Relaxed structures from a DFT study of As on Se's site in CdSe (P63mc)

They can include metastable forms and reference structures, such as a clean host or a free molecule. Learned potentials proposed many of the starting structures, and made any amorphous part.

A periodic cell (AsCd24Se23, charge -1), relaxed in r2SCAN+rVV10:
48
Lattice="8.6326 0 -7.0431 -4.3163 7.476 -7.0431 4.3163 7.476 7.0431" pbc="T T T"
Cd 4.323 5.007 -10.569
Cd 6.401 8.758 -10.571
Se 4.323 4.981 -7.916
Se 2.127 8.712 -7.918
Se 6.48 8.703 -7.898
Cd 4.296 9.953 -7.071
Cd -2.167 6.245 -7.042
Cd 2.158 6.23 -7.045
Cd 6.49 6.218 -7.013
Cd -0.022 9.948 -7.017
Cd 8.623 9.968 -7.042
Cd 6.467 13.714 -7.016
Cd 8.628 2.499 -6.947
Se 4.309 2.477 -4.399
As 8.649 2.492 -4.395
Se -2.142 6.232 -4.4
Se 2.179 6.226 -4.398
Se 6.495 6.232 -4.37
Se 0.009 9.949 -4.375
Se 4.319 9.961 -4.408
Se 8.636 9.984 -4.395
Se 6.459 13.703 -4.373
Cd 6.562 1.298 -3.557
Cd 8.653 4.892 -3.527
Cd 0.008 4.992 -3.537
Cd 4.338 4.968 -3.527
Cd 2.17 8.722 -3.522
Cd 6.477 8.725 -3.529
Cd 4.311 12.449 -3.525
Se 2.142 1.247 -0.898
Se -0.004 4.978 -0.906
Se 4.308 4.97 -0.871
Se 8.634 4.99 -0.856
Se 2.153 8.712 -0.872
Se 6.471 8.717 -0.877
Se 10.796 8.717 -0.893
Se -0.007 12.463 -0.877
Se 4.309 12.455 -0.875
Cd 2.14 6.212 0.011
Cd 6.47 6.218 0.002
Cd 4.311 9.962 -0.001
Cd 8.644 9.956 0.002
Se 2.154 6.249 2.649
Se 6.464 6.221 2.649
Se 4.319 9.971 2.638
Cd 4.297 4.973 3.51
Cd 2.16 8.729 3.519
Cd 6.477 8.719 3.515

A periodic cell (AsCd24Se23, charge +1), relaxed in r2SCAN+rVV10:
48
Lattice="8.6326 0 -7.0431 -4.3163 7.476 -7.0431 4.3163 7.476 7.0431" pbc="T T T"
Cd 4.298 5.049 -10.58
Cd 1.999 8.679 -10.477
Se 4.31 4.966 -7.95
Se 2.26 8.745 -7.92
Se 6.499 8.711 -7.91
Cd 2.159 6.22 -7.098
Cd 6.479 6.208 -7.085
Cd 6.516 13.657 -7.125
Cd 0.05 9.92 -7.006
Cd 4.408 9.954 -6.959
As 9.176 3.083 -4.459
Se 2.174 6.24 -4.462
Se -2.247 6.361 -4.458
Se 6.474 13.778 -4.458
Se 4.361 2.55 -4.441
Se 6.321 6.378 -4.443
Se 0.259 9.806 -4.385
Se 8.649 10.006 -4.414
Se 4.355 10.039 -4.323
Cd -0.059 5.093 -3.734
Cd -0.053 12.264 -3.552
Cd 4.257 12.555 -3.565
Cd 2.197 1.32 -3.489
Cd 4.265 5.017 -3.495
Cd -2.04 8.841 -3.519
Cd 6.508 8.811 -3.458
Cd 10.855 9.195 -3.351
Cd 2.359 8.616 -3.35
Cd 7.92 4.888 -3.092
Se -0.106 4.975 -1.096
Se 2.175 1.299 -0.874
Se 4.318 4.936 -0.861
Se 0.005 12.398 -0.909
Se 4.286 12.495 -0.909
Se 6.493 8.718 -0.84
Se 10.876 8.715 -0.81
Se 2.192 8.554 -0.717
Se 8.534 5.024 -0.604
Cd 4.309 9.99 -0.097
Cd 2.114 13.747 -0.057
Cd 2.047 6 -0.007
Cd 0.044 9.913 -0.031
Cd 8.663 9.96 -0.046
Cd 0.053 2.611 0.063
Cd 6.336 6.288 0.15
Se 1.788 5.291 2.572
Se 4.387 10.009 2.559
Se 6.324 6.289 2.762

A periodic cell (AsCd24Se23, charge +3), relaxed in r2SCAN+rVV10:
48
Lattice="8.6326 0 -7.0431 -4.3163 7.476 -7.0431 4.3163 7.476 7.0431" pbc="T T T"
As 5.106 8.082 -12.34
Cd 1.641 8.518 -10.31
Se 4.271 5.024 -7.88
Se 6.441 8.704 -7.939
Se 2.094 8.793 -7.823
Cd 4.331 9.962 -7.062
Cd 6.41 6.231 -7.031
Cd 2.169 6.309 -6.971
Cd 8.558 9.931 -6.987
Cd -0.014 10.029 -6.838
Se -2.308 6.05 -4.645
Se 4.36 2.653 -4.451
Se 6.41 6.294 -4.398
Se 2.233 6.399 -4.356
Se 8.512 9.947 -4.364
Se 4.347 10.028 -4.438
Se 6.497 13.751 -4.363
Se 0.182 10.112 -4.256
Cd 10.677 8.709 -3.622
Cd 0.044 5.375 -3.488
Cd 4.368 12.459 -3.533
Cd 4.3 5.083 -3.412
Cd 2.295 8.839 -3.359
Cd 6.373 8.753 -3.395
Cd -2.04 9.092 -3.434
Cd 8.545 12.376 -3.428
Cd 8.603 5.582 -3.289
Cd -0.003 2.525 -1.113
Se 10.72 8.709 -0.954
Se -0.031 5.091 -0.875
Se -0.162 12.395 -0.87
Se 4.48 12.387 -0.896
Se 4.297 4.958 -0.812
Se 8.627 5.006 -0.79
Se 6.438 8.682 -0.741
Se 2.155 8.793 -0.745
Se 2.081 1.126 -0.302
Cd 2.17 13.298 -0.323
Cd 2.172 6.268 -0.061
Cd 8.622 10.004 -0.084
Cd 6.438 6.172 0.109
Cd 10.781 6.303 0.063
Cd 4.312 9.969 0.138
Se 2.162 6.227 2.578
Se 6.505 6.305 2.77
Cd 6.446 8.869 2.912
Se 4.22 10.198 2.862
Cd 4.302 5.121 3.581

A periodic cell (AsCd24Se23, atomic moments summing to 0.6 μB), relaxed in r2SCAN+rVV10:
48
Lattice="8.6326 0 -7.0431 -4.3163 7.476 -7.0431 4.3163 7.476 7.0431" pbc="T T T"
Cd 4.358 5.01 -10.561
Cd 6.458 8.757 -10.573
Se 4.337 4.983 -7.913
Se 2.172 8.731 -7.936
Se 6.501 8.699 -7.911
Cd 2.174 6.231 -7.057
Cd 8.579 2.418 -6.959
Cd -2.142 6.233 -7.032
Cd 6.51 6.213 -7.029
Cd -0.001 9.96 -7.049
Cd 4.345 9.958 -7.048
Cd 6.489 13.704 -7.036
Se 4.307 2.505 -4.412
As 8.683 2.501 -4.398
Se -2.111 6.231 -4.393
Se 2.162 6.232 -4.409
Se 6.495 6.247 -4.385
Se 0.038 9.958 -4.403
Se 4.329 9.98 -4.397
Se 8.646 9.992 -4.395
Se 6.504 13.737 -4.39
Cd 6.481 1.298 -3.549
Cd 8.601 4.913 -3.478
Cd 0.017 4.961 -3.514
Cd 4.332 5.008 -3.538
Cd 2.184 8.714 -3.505
Cd 6.49 8.737 -3.528
Cd 0.002 12.45 -3.524
Cd 4.332 12.47 -3.529
Se 2.155 1.244 -0.881
Se 0.006 4.927 -0.876
Se 4.313 4.978 -0.886
Se 2.161 8.696 -0.863
Se 6.476 8.716 -0.882
Se 10.773 8.698 -0.932
Se 0.017 12.459 -0.877
Se 4.33 12.46 -0.885
Se 8.636 4.994 -0.832
Cd 2.139 6.193 0.008
Cd 6.46 6.227 0.002
Cd 0.003 9.966 0.003
Cd 4.316 9.964 -0.017
Cd 8.638 9.958 -0.019
Se 6.482 6.227 2.646
Se 4.334 9.95 2.627
Se 2.143 6.193 2.65
Cd 2.16 8.703 3.474
Cd 6.477 8.708 3.533

A periodic cell (AsCd24Se23, charge +2, atomic moments summing to 0.6 μB), relaxed in r2SCAN+rVV10:
48
Lattice="8.6326 0 -7.0431 -4.3163 7.476 -7.0431 4.3163 7.476 7.0431" pbc="T T T"
Cd 4.301 5.03 -10.553
Cd 1.74 8.491 -10.411
Se 4.288 4.97 -7.93
Se 2.217 8.728 -7.908
Se 6.499 8.735 -7.842
Cd 2.148 6.217 -7.064
Cd 6.436 6.219 -7.093
Cd -2.185 6.27 -7.074
Cd 0.038 9.936 -7.016
Cd 4.361 9.946 -6.97
As 9.398 3.085 -4.595
Se 6.452 13.683 -4.452
Se 4.29 2.534 -4.422
Se 2.193 6.219 -4.435
Se 6.342 6.317 -4.449
Se -2.262 6.359 -4.437
Se 0.228 9.816 -4.393
Se 8.611 9.996 -4.389
Se 4.333 9.999 -4.349
Cd -0.06 5.095 -3.751
Cd 2.134 1.308 -3.465
Cd 4.278 4.989 -3.463
Cd 6.468 8.776 -3.464
Cd 0.083 12.25 -3.468
Cd 4.253 12.488 -3.527
Cd 2.316 8.615 -3.392
Cd -1.973 8.766 -3.395
Cd 10.828 9.31 -3.298
Cd 8.211 5.175 -3.181
Se -0.134 5.027 -1.114
Se 0 12.431 -0.866
Se 4.285 12.49 -0.886
Se 2.157 1.299 -0.844
Se 4.322 4.949 -0.841
Se 2.18 8.631 -0.759
Se 6.484 8.707 -0.85
Se 10.835 8.738 -0.782
Se 8.562 5.005 -0.677
Cd 2.046 6.085 -0.175
Cd 0.009 2.645 -0.05
Cd 10.815 6.206 -0.054
Cd 4.323 9.986 -0.078
Cd 0.049 9.949 0.013
Cd 8.619 9.972 -0.02
Cd 6.369 6.278 0.124
Se 1.931 5.19 2.424
Se 4.357 10.016 2.571
Se 6.374 6.283 2.739

A periodic cell (AsCd24Se23, charge +5), relaxed in r2SCAN+rVV10:
48
Lattice="8.6326 0 -7.0431 -4.3163 7.476 -7.0431 4.3163 7.476 7.0431" pbc="T T T"
Cd 4.293 5.179 -10.476
Se 6.419 8.778 -8.221
Se 4.245 5.042 -7.886
Se 2.114 8.687 -7.922
Cd 4.263 9.99 -7.229
Cd 2.066 6.199 -7.043
Cd 6.248 6.44 -7.001
Cd 8.349 10.046 -6.921
As -2.44 8.902 -4.642
Se 4.38 10.128 -4.589
Se 4.181 2.62 -4.465
Se 6.489 13.789 -4.456
Se 2.072 6.352 -4.389
Se 6.297 6.414 -4.403
Se -2.094 6.48 -4.374
Se -0.173 9.791 -4.347
Se 8.58 10.166 -4.343
Cd 0.126 4.835 -3.558
Cd 10.556 8.639 -3.591
Cd 4.338 12.548 -3.567
Cd 4.226 5.074 -3.5
Cd 2.577 8.77 -3.457
Cd 6.442 8.904 -3.467
Cd 5.898 1.069 -3.383
Cd 8.47 5.554 -3.382
Cd -0.159 12.411 -3.44
Cd -0.137 7.671 -2.421
Se 4.267 4.996 -0.891
Se 8.574 5.019 -0.882
Se -0.128 5.198 -0.897
Se 10.594 8.71 -0.95
Se 1.943 8.753 -0.884
Se 4.248 12.486 -0.931
Se 6.325 8.707 -0.831
Se -0.101 12.47 -0.849
Cd -0.244 2.607 -0.711
Se 1.987 1.362 -0.074
Cd 4.204 10.029 -0.055
Cd 8.489 10.023 -0.099
Cd 2.081 13.573 -0.065
Cd 4.425 2.584 -0.02
Cd 2.18 6.234 -0.009
Cd 6.413 6.201 0.029
Cd 10.725 6.261 -0.027
Se 2.09 6.161 2.589
Se 4.102 9.93 2.626
Se 6.352 6.097 2.681
Cd 6.356 8.661 2.805

A periodic cell (AsCd24Se23, charge +4, atomic moments summing to 0.6 μB), relaxed in r2SCAN+rVV10:
48
Lattice="8.6326 0 -7.0431 -4.3163 7.476 -7.0431 4.3163 7.476 7.0431" pbc="T T T"
As 5.213 8.135 -12.309
Cd 1.608 8.537 -10.353
Se 4.273 4.998 -7.876
Se 2.07 8.754 -7.863
Se 6.371 8.671 -7.838
Cd 4.242 9.992 -7.06
Cd 6.404 6.168 -6.989
Cd 2.177 6.285 -6.982
Cd 8.535 9.912 -6.963
Cd -0.014 10.012 -6.926
Se -2.269 6.141 -4.622
Se 4.319 2.669 -4.46
Se 6.406 6.309 -4.378
Se 2.26 6.433 -4.38
Se 4.338 10.05 -4.442
Se 8.515 9.97 -4.353
Se 6.578 13.801 -4.407
Se 0.187 10.116 -4.333
Cd 10.635 8.669 -3.603
Cd 4.439 12.49 -3.581
Cd 0.184 5.235 -3.527
Cd 4.302 5.09 -3.41
Cd 6.365 8.772 -3.396
Cd 2.297 8.862 -3.352
Cd 8.566 12.387 -3.408
Cd 8.593 5.568 -3.295
Cd -1.73 8.896 -3.24
Cd -0.07 2.557 -1.13
Se -0.037 5.115 -0.919
Se 10.703 8.686 -0.941
Se -0.146 12.372 -0.86
Se 4.498 12.378 -0.93
Se 4.274 4.954 -0.817
Se 8.595 5.008 -0.796
Se 2.12 8.787 -0.752
Se 6.418 8.668 -0.746
Cd 2.195 13.272 -0.376
Se 2.014 1.104 -0.315
Cd 2.162 6.269 -0.051
Cd 8.6 9.98 -0.084
Cd 10.76 6.26 0.02
Cd 6.413 6.17 0.119
Cd 4.291 9.96 0.1
Se 2.157 6.201 2.579
Se 6.518 6.277 2.782
Se 4.187 10.142 2.833
Cd 6.429 8.84 2.85
Cd 4.297 5.117 3.587

A periodic cell (AsCd24Se23, charge +4, atomic moments summing to 0.5 μB), relaxed in r2SCAN+rVV10:
48
Lattice="8.6326 0 -7.0431 -4.3163 7.476 -7.0431 4.3163 7.476 7.0431" pbc="T T T"
Cd 1.667 8.374 -10.483
Cd 4.274 4.916 -10.399
Se 2.29 8.561 -7.988
Se 4.273 5.011 -7.813
Se 6.494 8.758 -7.835
Cd 2.066 6.122 -6.97
Cd 6.415 6.245 -7.009
Cd 4.312 9.95 -7.047
Cd 6.432 13.598 -7.012
Cd 8.615 10.038 -6.947
Se -0.059 10.073 -4.583
Se 4.339 2.606 -4.394
Se -2.255 6.142 -4.352
Se 2.07 6.209 -4.358
Se 6.364 6.363 -4.39
Se 4.159 10.004 -4.426
Se 6.473 13.56 -4.401
Se 8.482 9.973 -4.342
Cd 10.538 8.587 -3.587
Cd 4.278 5.092 -3.477
Cd -0.059 5.064 -3.418
Cd 2.305 8.573 -3.358
Cd 6.298 8.829 -3.412
Cd 4.302 12.419 -3.44
Cd 8.511 5.529 -3.301
Cd -1.916 8.42 -3.279
Cd -0.157 2.393 -1.165
Se 4.318 5.121 -0.861
Se 10.615 8.561 -0.922
Se -0.079 4.951 -0.773
Se 8.548 4.953 -0.81
Se 2.077 8.725 -0.785
Se 6.39 8.782 -0.76
Se 4.238 12.431 -0.817
Se -0.012 12.483 -0.838
Se 2.211 1.399 -0.407
Cd 4.698 2.652 -0.35
Cd 2.086 6.21 -0.034
Cd 8.614 9.999 -0.034
Cd 6.476 6.299 0.095
Cd 4.212 9.97 0.116
Cd 2.126 13.638 0.081
As 1.993 2.737 1.597
Se 2.117 6.111 2.603
Se 6.48 6.238 2.744
Cd 6.437 8.803 2.947
Se 4.143 9.974 2.855
Cd 4.304 5.091 3.621

A periodic cell (AsCd24Se23, charge +1), relaxed in r2SCAN+rVV10:
48
Lattice="8.6326 0 -7.0431 -4.3163 7.476 -7.0431 4.3163 7.476 7.0431" pbc="T T T"
As 4.556 9.111 -11.555
Se 5.853 6.959 -11.534
Cd 4.148 5.114 -10.612
Cd 2.199 8.556 -10.565
Se 4.242 4.985 -7.968
Se 2.108 8.676 -7.924
Se 6.545 8.764 -7.723
Cd 6.402 6.204 -7.161
Cd 2.066 6.185 -7.09
Cd -2.304 6.382 -7.063
Cd 4.254 9.864 -7.036
Se 4.482 2.515 -4.47
Se 6.458 6.268 -4.49
Se 2.161 6.226 -4.428
Se 4.314 9.922 -4.396
Se 0.21 10.083 -4.445
Se 6.192 13.567 -4.403
Se 8.711 10.067 -4.305
Cd 4.348 4.977 -3.557
Cd 6.522 8.776 -3.565
Cd 2.209 8.679 -3.459
Cd 8.627 5.402 -3.406
Cd 4.107 12.352 -3.409
Cd 0.426 4.697 -3.307
Cd -1.904 9.388 -3.174
Se 2.221 1.295 -1.086
Se 8.564 4.891 -0.892
Se 4.27 4.982 -0.926
Se 6.479 8.719 -0.917
Se 10.776 8.664 -0.904
Se -0.076 12.472 -0.86
Se -0.058 4.865 -0.779
Se 2.127 8.697 -0.843
Se 4.149 12.478 -0.774
Cd 6.422 6.222 -0.064
Cd 4.313 9.953 -0.072
Cd 8.651 9.964 -0.064
Cd 0.058 2.308 0.023
Cd 4.294 2.496 -0.036
Cd 2.111 6.196 -0.046
Cd 10.689 6.2 0.025
Cd 0.082 10.036 0.128
Se 2.198 6.217 2.596
Se 6.456 6.256 2.567
Se 4.343 9.916 2.576
Cd 6.621 8.745 3.333
Cd 2.198 8.709 3.529
Cd 4.369 5.06 3.567

A periodic cell (AsCd48Se47, charge +1), relaxed in r2SCAN+rVV10:
96
Lattice="0 0 14.0861 12.9489 7.476 0 0 14.9521 0" pbc="T T T"
Cd 6.456 6.226 0.017
Cd 4.313 9.954 0.022
Cd 6.434 13.679 0.016
Cd 8.602 17.469 0.003
Cd 0.117 2.736 0.082
Cd 2.125 13.727 0.056
As 0.717 3.353 2.573
Se 1.95 5.564 2.565
Se 8.577 9.969 2.619
Se 10.542 13.827 2.635
Se 4.558 17.333 2.604
Se 12.944 17.397 2.642
Se 8.613 17.46 2.647
Se 10.813 21.09 2.646
Se 6.436 6.269 2.667
Se 4.166 9.857 2.675
Se 6.324 13.581 2.659
Se 2.073 13.862 2.699
Cd 2.281 1.465 3.55
Cd 4.376 4.841 3.465
Cd 8.58 4.972 3.532
Cd 4.115 12.399 3.536
Cd 2.029 8.577 3.578
Cd 6.394 8.755 3.562
Cd 0.058 12.416 3.592
Cd 8.486 12.438 3.567
Cd 6.601 16.029 3.581
Cd 10.749 16.287 3.574
Cd 10.284 8.406 3.74
Cd 12.219 12.414 3.957
Se 4.326 4.93 6.118
Se 8.634 5.005 6.177
Se 2.159 8.639 6.184
Se 6.498 8.713 6.202
Se 10.824 8.718 6.235
Se 4.28 12.41 6.174
Se 8.609 12.406 6.199
Se 6.511 16.146 6.211
Se 2.191 16.159 6.181
Se 10.788 16.215 6.202
Se 12.945 19.89 6.222
Se 12.851 12.518 6.444
Cd 0.089 2.483 7.067
Cd 2.224 6.166 7.077
Cd 6.447 6.204 7.054
Cd 0.018 9.92 7.1
Cd 4.32 9.929 7.066
Cd 2.154 13.674 7.09
Cd 6.439 13.65 7.07
Cd 4.348 17.407 7.062
Cd 8.631 17.47 7.069
Cd 10.8 21.154 7.112
Cd 8.643 9.942 7.158
Cd 10.629 13.783 7.178
Se -0.001 2.454 9.7
Se 2.182 6.203 9.704
Se 6.456 6.234 9.694
Se 0.022 9.936 9.738
Se 4.287 9.952 9.711
Se 2.137 13.71 9.726
Se 6.438 13.658 9.711
Se 4.331 17.422 9.699
Se 8.625 17.46 9.709
Se 8.669 9.927 9.788
Se 10.696 13.745 9.783
Se 10.791 21.178 9.754
Cd 12.903 12.46 10.407
Cd 2.171 1.255 10.602
Cd 4.332 4.95 10.589
Cd 8.604 4.992 10.588
Cd 2.165 8.671 10.625
Cd 6.452 8.723 10.576
Cd 0.001 12.435 10.6
Cd 4.273 12.445 10.607
Cd 8.576 12.427 10.632
Cd 6.489 16.159 10.554
Cd 10.777 16.242 10.621
Cd 10.839 8.703 10.696
Se 12.882 12.572 13.042
Se 2.129 1.255 13.236
Se 4.33 4.936 13.228
Se 8.632 5.016 13.235
Se 6.467 8.714 13.228
Se 0.001 12.438 13.249
Se 6.503 16.151 13.196
Se 2.167 8.657 13.282
Se 10.943 8.788 13.349
Se 4.261 12.443 13.256
Se 8.598 12.427 13.269
Se 10.763 16.214 13.258
Cd 2.128 6.133 14.029
Cd 8.67 9.908 14.031
Cd 10.805 6.255 14.068
Cd 0.001 9.938 14.066
Cd 10.76 13.704 14.068
Cd 4.333 17.376 14.06

A periodic cell (AsCd48Se47, charge +2, atomic moments summing to 0.6 μB), relaxed in r2SCAN+rVV10:
96
Lattice="0 0 14.0861 12.9489 7.476 0 0 14.9521 0" pbc="T T T"
Cd 6.479 6.243 0.017
Cd 2.148 13.744 0.021
Cd 8.648 17.471 0.006
As 0.793 3.154 2.415
Se 1.922 5.307 2.448
Se 4.347 10.011 2.596
Se 8.587 9.995 2.608
Se 6.423 13.669 2.618
Se 10.634 13.744 2.58
Se 4.498 17.286 2.572
Se 12.911 17.445 2.612
Se 8.665 17.469 2.645
Se 10.775 21.131 2.6
Se 6.393 6.249 2.662
Se 2.065 13.8 2.674
Cd 4.396 4.762 3.515
Cd 8.568 4.998 3.524
Cd 4.232 12.527 3.507
Cd 6.444 8.732 3.568
Cd 8.525 12.46 3.57
Cd 6.628 16.105 3.573
Cd 10.776 16.215 3.57
Cd 2.313 16.259 3.633
Cd 12.92 19.935 3.575
Cd 10.324 8.452 3.694
Cd 2.163 9.234 3.698
Cd 12.521 12.673 3.906
Se 4.34 4.933 6.13
Se 4.294 12.415 6.144
Se 8.633 5 6.16
Se 2.166 8.67 6.209
Se 6.482 8.716 6.195
Se 10.81 8.717 6.206
Se 8.603 12.427 6.185
Se 2.22 16.155 6.228
Se 6.519 16.161 6.193
Se 10.803 16.193 6.187
Se 12.934 19.899 6.2
Se 12.885 12.46 6.404
Cd 0.066 2.412 7.077
Cd 2.227 6.16 7.051
Cd 6.47 6.217 7.052
Cd 0.005 9.938 7.106
Cd 4.329 9.953 7.1
Cd 8.631 9.955 7.104
Cd 2.158 13.645 7.072
Cd 6.43 13.666 7.061
Cd 10.649 13.757 7.148
Cd 4.385 17.418 7.084
Cd 8.645 17.466 7.053
Cd 10.786 21.158 7.096
Se 0.017 2.451 9.695
Se 2.211 6.24 9.675
Se 6.464 6.218 9.683
Se 10.792 6.238 9.729
Se 8.657 9.947 9.731
Se 0.025 9.95 9.736
Se 4.318 9.966 9.73
Se 2.153 13.681 9.701
Se 6.453 13.695 9.691
Se 10.72 13.726 9.746
Se 4.349 17.43 9.708
Se 8.665 17.47 9.684
Cd 0 4.997 10.332
Cd 2.194 16.169 10.541
Cd 6.533 16.194 10.532
Cd 4.334 4.954 10.589
Cd 8.62 4.999 10.572
Cd 2.171 8.711 10.621
Cd 6.48 8.702 10.55
Cd 10.812 8.72 10.624
Cd 8.574 12.435 10.589
Cd 4.308 12.462 10.595
Cd 10.794 16.22 10.594
Cd 12.944 19.93 10.579
Se 12.868 12.524 12.978
Se 2.171 1.259 13.19
Se 4.349 4.953 13.228
Se 8.624 5.004 13.219
Se 6.496 8.712 13.201
Se 8.613 12.445 13.227
Se 0.025 12.456 13.223
Se 4.288 12.475 13.235
Se 6.546 16.179 13.173
Se 10.8 16.227 13.235
Se 2.187 8.651 13.279
Se 10.876 8.753 13.283
Cd 2.098 6.105 13.914
Cd 0.054 2.643 13.995
Cd 8.658 9.95 14.028
Cd 0.037 9.962 14.03
Cd 4.343 9.972 14.015
Cd 10.779 13.718 13.99
Cd 4.377 17.385 14.005
Cd 10.803 21.178 14.013
Cd 6.465 13.709 14.061

A periodic cell (AsCd48Se47, charge -1), relaxed in r2SCAN+rVV10:
96
Lattice="0 0 14.0861 12.9489 7.476 0 0 14.9521 0" pbc="T T T"
Cd 4.286 2.474 0.035
Cd 2.133 6.215 0.025
Cd 6.468 6.225 0.016
Cd 10.79 6.259 0.035
Cd 4.316 9.969 0.013
Cd 8.656 9.954 0.022
Cd 2.156 13.736 0.022
Cd 6.481 13.703 0.017
Cd 10.818 13.691 0.036
Cd 8.63 17.443 0.017
Cd 12.948 17.45 0.017
Cd 12.947 9.973 0.111
As 0.015 2.499 2.654
Se 6.465 6.223 2.66
Se 10.765 6.231 2.672
Se 2.152 6.256 2.666
Se 8.619 9.947 2.663
Se 0.001 9.985 2.662
Se 4.32 9.969 2.655
Se 2.188 13.699 2.664
Se 6.493 13.699 2.662
Se 10.808 13.731 2.672
Se 4.335 17.423 2.672
Se 8.636 17.445 2.659
Cd 2.078 1.289 3.504
Cd 0.01 4.889 3.508
Cd 4.292 4.97 3.507
Cd 8.627 4.983 3.528
Cd 2.158 8.732 3.524
Cd 6.474 8.718 3.523
Cd 10.882 8.78 3.484
Cd 8.665 12.443 3.506
Cd 0.003 12.494 3.507
Cd 4.326 12.46 3.523
Cd 6.483 16.192 3.528
Cd 10.795 16.205 3.527
Se 0.001 5.003 6.185
Se 4.314 4.982 6.165
Se 8.626 4.979 6.179
Se 2.156 8.726 6.176
Se 6.468 8.718 6.174
Se 10.764 8.711 6.165
Se 4.319 12.457 6.175
Se 8.63 12.46 6.164
Se 2.172 16.183 6.182
Se 6.477 16.196 6.18
Se 10.789 16.203 6.179
Se 12.947 19.936 6.165
Cd 4.308 2.488 7.046
Cd 2.156 6.227 7.048
Cd 6.468 6.226 7.05
Cd 10.789 6.237 7.041
Cd 4.315 9.967 7.049
Cd 8.633 9.966 7.046
Cd 12.938 9.96 6.996
Cd 2.157 13.706 7.049
Cd 6.478 13.703 7.05
Cd 10.794 13.703 7.044
Cd 8.632 17.443 7.057
Cd 12.947 17.45 7.051
Se 4.323 2.496 9.695
Se 2.168 6.234 9.697
Se 6.473 6.228 9.7
Se 4.316 9.968 9.698
Se 8.623 9.974 9.695
Se 12.945 9.966 9.659
Se 2.156 13.693 9.698
Se 6.475 13.706 9.7
Se 10.78 13.712 9.692
Se 8.631 17.443 9.706
Se 12.946 17.444 9.701
Se 10.789 21.172 9.69
Cd 2.151 1.248 10.554
Cd 4.314 4.981 10.59
Cd 8.633 4.986 10.587
Cd 2.156 8.721 10.583
Cd 6.475 8.721 10.582
Cd 10.792 8.722 10.559
Cd 4.315 12.461 10.583
Cd 8.634 12.46 10.59
Cd 12.946 12.454 10.55
Cd 6.47 16.198 10.588
Cd 10.79 16.195 10.588
Cd 12.944 19.937 10.589
Se 2.148 1.252 13.18
Se -0.001 4.977 13.179
Se 4.308 4.976 13.234
Se 8.636 4.986 13.23
Se 2.156 8.719 13.226
Se 6.476 8.721 13.226
Se 10.798 8.725 13.184
Se 4.314 12.464 13.226
Se 8.642 12.458 13.233
Se 6.466 16.2 13.231
Se 10.789 16.192 13.232
Se 12.945 19.944 13.232

A periodic cell (AsCd48Se47, charge +1), relaxed in r2SCAN+rVV10:
96
Lattice="0 0 14.0861 12.9489 7.476 0 0 14.9521 0" pbc="T T T"
Cd 6.455 6.228 0.023
Cd 4.319 9.966 0.01
Cd 2.132 13.739 0.042
Cd 6.44 13.689 0.019
Cd 8.602 17.474 0.008
Cd 0.107 2.714 0.063
As 0.679 3.302 2.571
Se 1.938 5.534 2.572
Se 8.598 9.969 2.636
Se 10.536 13.83 2.637
Se 4.554 17.321 2.604
Se 12.945 17.42 2.637
Se 10.785 21.093 2.648
Se 6.427 6.276 2.67
Se 4.199 9.877 2.666
Se 6.327 13.594 2.661
Se 2.07 13.852 2.692
Se 8.601 17.461 2.654
Cd 2.282 1.443 3.546
Cd 4.381 4.825 3.469
Cd 8.548 4.971 3.548
Cd 4.123 12.421 3.533
Cd 2.049 8.654 3.581
Cd 6.411 8.769 3.569
Cd 0.035 12.443 3.582
Cd 8.482 12.448 3.573
Cd 6.599 16.038 3.606
Cd 10.755 16.296 3.578
Cd 10.367 8.443 3.717
Cd 12.197 12.38 3.963
Se 4.341 4.92 6.122
Se 8.639 5.007 6.189
Se 2.161 8.643 6.183
Se 6.494 8.713 6.206
Se 10.825 8.717 6.238
Se 4.279 12.41 6.172
Se 8.603 12.403 6.206
Se 6.513 16.141 6.228
Se 2.19 16.159 6.182
Se 10.78 16.215 6.207
Se 12.941 19.894 6.216
Se 12.846 12.506 6.452
Cd 0.082 2.471 7.08
Cd 2.228 6.158 7.06
Cd 6.452 6.207 7.053
Cd 0.014 9.923 7.099
Cd 4.318 9.933 7.072
Cd 6.431 13.642 7.075
Cd 2.151 13.675 7.082
Cd 4.344 17.4 7.063
Cd 8.627 17.476 7.082
Cd 10.801 21.154 7.126
Cd 8.642 9.934 7.154
Cd 10.623 13.779 7.188
Se 0.006 2.449 9.713
Se 2.198 6.197 9.693
Se 6.458 6.223 9.692
Se 0.019 9.943 9.736
Se 4.291 9.946 9.714
Se 2.138 13.7 9.714
Se 6.426 13.656 9.711
Se 4.337 17.412 9.697
Se 8.623 17.467 9.716
Se 10.787 6.241 9.761
Se 8.65 9.922 9.782
Se 10.688 13.734 9.791
Cd 12.915 12.464 10.396
Cd 6.492 16.154 10.549
Cd 4.341 4.936 10.593
Cd 8.609 5.001 10.592
Cd 2.162 8.668 10.625
Cd 6.446 8.702 10.584
Cd 4.266 12.433 10.604
Cd 8.56 12.421 10.627
Cd 2.183 16.189 10.592
Cd 10.774 16.241 10.613
Cd 12.947 19.92 10.594
Cd 10.83 8.715 10.697
Se 12.879 12.564 13.037
Se 2.143 1.26 13.223
Se 4.341 4.933 13.227
Se 8.627 5.019 13.237
Se 6.471 8.715 13.23
Se 0.006 12.444 13.242
Se 4.268 12.454 13.25
Se 6.513 16.154 13.188
Se 2.178 8.654 13.276
Se 8.594 12.43 13.265
Se 10.762 16.224 13.251
Se 10.924 8.779 13.353
Cd 2.127 6.119 14.023
Cd 8.66 9.919 14.042
Cd 10.803 6.243 14.065
Cd 0.01 9.94 14.056
Cd 10.759 13.71 14.061
Cd 4.347 17.371 14.058
